Relaxed structures: Li2TaNbO6

One point defect at a time was put into Li2TaNbO6: O vacancy (site 1 of 2); O interstitial. The perfect cell has 40 atoms. Its lattice was held, and the atoms relaxed.

A neutral O interstitial in Li2TaNbO6 (R3), 40-atom cell, relaxed in PBEsol (VASP):
41
Lattice="-5.1379 2.9664 -4.5976 0 5.9328 4.5976 5.1379 2.9664 -4.5976" pbc="T T T"
Nb -2.543 4.469 -6.888
O 0.954 4.234 -5.969
O 1.151 7.576 -6.035
O -1.892 5.962 -5.934
O -1.167 8.52 -5.411
Li 0.077 5.989 -5.322
Ta -5.113 2.982 -4.616
Ta -2.615 7.336 -4.525
O 1.561 6.086 -3.754
O -3.456 2.723 -3.702
O 1.674 2.733 -3.68
O 1.968 8.914 -3.675
O -0.993 10.572 -3.669
O -0.6 4.454 -3.614
O 4.504 4.465 -3.608
O -3.519 5.96 -3.633
O -0.935 7.125 -3.577
Li 2.544 4.463 -3.085
Li -0.005 8.889 -3.076
Li -2.526 4.367 -2.964
Nb 0.064 5.958 -2.309
O 3.295 6.303 -1.878
O -1.891 2.989 -1.426
O 1.166 4.628 -1.392
O -4.46 7.488 -1.42
O 0.683 7.473 -1.372
O -1.534 9.066 -1.377
O 3.624 9.097 -1.371
O 0.955 1.309 -1.348
O -1.541 5.723 -1.348
Li -0.014 3.011 -0.797
Li -2.529 7.412 -0.687
Li 2.535 7.598 -0.629
Ta -2.527 4.44 -0.068
Ta 0 8.901 -0.014
O -0.763 4.224 0.727
O -0.983 7.552 0.9
O 1.936 5.932 0.971
Li 0.002 5.924 1.532
Nb 0.06 3.003 2.232
Nb -2.56 7.395 2.27
